Relaxed structures: LiFeSSe

In LiFeSSe, a fraction x of the Se atoms was replaced by Te. Every composition used one cell of 16 atoms with 4 of these sites, and the atoms and the lattice relaxed.

LiFeSTe (P3m1), relaxed in LDA:
{"group": "P3m1", "cell": {"a": 3.53, "c": 6.906}, "sites": [["Fe", "1c", "2/3", "1/3", 0.4642], ["Li", "1b", "1/3", "2/3", 0.0683], ["S", "1b", "1/3", "2/3", 0.4041], ["Te", "1c", "2/3", "1/3", 0.8134]]}
